Monoclinic MnFe3PdNi from first principles

The starting structure is that of Fe2Ni (P-3m1), with 1/2 of the Ni replaced by Pd and 1/4 of the Fe replaced by Mn in one ordered arrangement.

The geometry is from PBEsol (VASP, 500 eV cutoff) under symmetry constraints. Single-point runs followed with LDA (GPAW).

Computing times, on virtual CPUs of a shared Intel Xeon server
Method | k-points | One run
PBEsol (VASP) | 9×13×6 | not given
LDA (GPAW) | 9×13×6 | 16 min on 8 CPUs
One run is the wall time to compute the 6-atom cell from scratch, at fixed geometry with those k-points, plus any analysis of its bands, orbitals and charges, which differs between methods.

The formation energy's elemental references include antiferromagnetic fcc Mn. The density of states is a broadened average over interpolated bands, and can be 20% or more from the value at the Fermi level itself. The spins were started parallel, and another order may lie lower.

data_MnFe3PdNi
_symmetry_space_group_name_H-M 'Pm'
_symmetry_Int_Tables_number 6
_cell_length_a 4.154
_cell_length_b 2.738
_cell_length_c 6.216
_cell_angle_alpha 90
_cell_angle_beta 100.75
_cell_angle_gamma 90
loop_
_atom_site_label
_atom_site_fract_x
_atom_site_fract_y
_atom_site_fract_z
Mn1 0.2017 0.5 0.3381
Fe1 0.8059 0.5 0.6665
Fe2 0.711 0 0.3443
Fe3 0.2929 0 0.6493
Ni1 0.9951 0 0.0035
Pd1 0.4934 0.5 0.9984

Property | Method and value
Formation energy (eV/atom) | PBEsol gives 0.107
Spin moment per atom (μB) | PBEsol gives 1.54, LDA gives 1.40
Volume per atom (Å³) | PBEsol gives 11.58
Density of states at E_F (states/eV per atom) | PBEsol gives 1.26, LDA gives 1.38

It has no band gap in PBEsol, and the states at the Fermi level are mainly Fe d and Mn d. Local-orbital PBEsol in the program CP2K has no result, as it didn't converge within the allowed steps. r2SCAN in the program VASP has no result, as its relaxation didn't settle in 14 steps.

In PBEsol it is unstable against its elements.